Y3AuAl3Si2 (P-62m)

Y3AuAl3Si2 was modelled from Y3PdAl3Si2 (P-62m) by replacing Pd by Au.

How was it computed?
The geometry is from r2SCAN (our DFT code, 500 eV cutoff) under symmetry constraints. Values from the hybrid HSE06 (our DFT code) follow a separate relaxation.

Computing times, on virtual CPUs of a shared AMD EPYC server
Method | k-points | One run
r2SCAN (our DFT code) | 5×5×7 | 28 s on 1 CPU
r2SCAN+SOC (our DFT code) | 5×5×7 | 66 s on 1 CPU
MS-PBEl (VASP) | 5×5×7 | not given
HSEsol (our DFT code) | 5×5×7 | 54 s on 4 CPUs
HSE06 (our DFT code) | 5×5×7 | 50 s on 4 CPUs
One run is the wall time to compute the 9-atom cell from scratch, at fixed geometry with those k-points, plus any analysis of its bands, orbitals and charges, which differs between methods.

The resistivity is only the part that phonons cause in a perfect, ordered crystal, by the Boltzmann equation with harmonic phonons and no thermal expansion. In tests, half of 74 compounds measured 1.1 to 2 times r2SCAN's value, or 1.2 to 2.1 times PBEsol's, in part from their defects. A quarter measured more, carbides often several times as much, and a few about a third less than was computed. Spin-orbit coupling is left out, and can matter with Au: in tests with Ta, W, Re, Ir and Pt, leaving it out put the resistivity 4 to 36% low. The mean over directions is the inverse of the mean conductivity, and is near a polycrystal's value. HSE06 tends to make a metal's bands too wide and its moments too large, so a GGA is often nearer to measurement.

Where are the atoms?
data_Y3AuAl3Si2
_symmetry_space_group_name_H-M 'P-62m'
_symmetry_Int_Tables_number 189
_cell_length_a 6.95
_cell_length_b 6.95
_cell_length_c 4.25
_cell_angle_alpha 90
_cell_angle_beta 90
_cell_angle_gamma 120
loop_
_atom_site_label
_atom_site_fract_x
_atom_site_fract_y
_atom_site_fract_z
Al1 0 0.7588 0.5
Si1 0.3333 0.6667 0.5
Y1 0 0.4178 0
Au1 0 0 0

What does the calculation predict?
Formation energy (eV/atom): r2SCAN gives −0.764, HSE06 gives −0.777
Volume per atom (Å³): r2SCAN gives 19.76, HSE06 gives 19.71
Resistivity from phonons at 300 K (mean over directions), in μΩ cm: r2SCAN gives 83.2
Bulk modulus (GPa): HSE06 gives 93

It has no band gap in r2SCAN, and the states at the Fermi level are mainly Y d and Al p. It has none in HSEsol or HSE06 either.

What is known of its stability?
At 0 K, r2SCAN finds no imaginary vibration in a supercell of 108 atoms.